In2NbVO8 (C2/m)

In2NbVO8 was derived from InVO4 (Cmcm) by making a 2 + 2 superlattice of V and Nb (001) planes.

We optimised the atoms and lattice with plane-wave r2SCAN in VASP, keeping the symmetry. We then ran the hybrid HSE06 (VASP) on the result. For comparison we relaxed it with PBEsol (Quantum ESPRESSO).

Computing times, on virtual CPUs of a shared AMD EPYC server
Method | k-points | One run
r2SCAN (VASP) | 4×4×2 | not given
PBEsol (Quantum ESPRESSO) | 4×4×2 | 4 min on 8 CPUs
LAK (VASP) | 4×4×2 | not given
MVS (VASP) | 4×4×2 | not given
B3LYP (VASP) | 2×2×1 | not given
HSE06 (VASP) | 2×2×1 | not given
One run is the wall time to compute the 24-atom cell from scratch, at fixed geometry with those k-points, plus any analysis of its bands, orbitals and charges, which differs between methods.

The crystal is monoclinic, C2/m (No. 12), with a = 8.652 Å, b = 5.897 Å, c = 13.334 Å, β = 90.0°. Its sites are O 4i (0.242, 0, 0.7379), 4i (0.247, 0, 0.2246), 4i (0.246, 0, 0.0222), 4i (0.242, 0, 0.5152), 8j (0.018, 0.234, 0.3724), 8j (0.473, 0.254, 0.1225); Nb 4i (0.360, 0, 0.6272); V 4i (0.360, 0, 0.1228); In 4i (0, 0, 0.7545), 2a (0, 0, 0), 2c (0, 0, 1/2). Nb has 4 O at 1.80 to 1.90 Å; V has 4 O at 1.66 to 1.79 Å; In has 6 O at 2.10 to 2.20 Å.

Property | Method and value
Band gap (eV) | r2SCAN gives 3.42, HSE06 gives 4.58, PBEsol gives 3.04
Formation energy (eV/atom) | r2SCAN gives −2.354, PBEsol gives −2.152
Volume per atom (Å³) | r2SCAN gives 14.17, PBEsol gives 14.05
Harmonic-mean electron mass (m_e) | r2SCAN gives 2.915, PBEsol gives 2.711
Harmonic-mean hole mass (m_e) | r2SCAN gives 1.77, PBEsol gives 1.75

In r2SCAN the gap is indirect; the valence edge is mainly O p; the conduction edge is mainly V d. MVS in the program VASP disagrees on the harmonic-mean electron mass, giving 3.883 m_e.

At 0 K, the machine-learned potential PET-OMAD-S finds no imaginary vibration at the zone centre.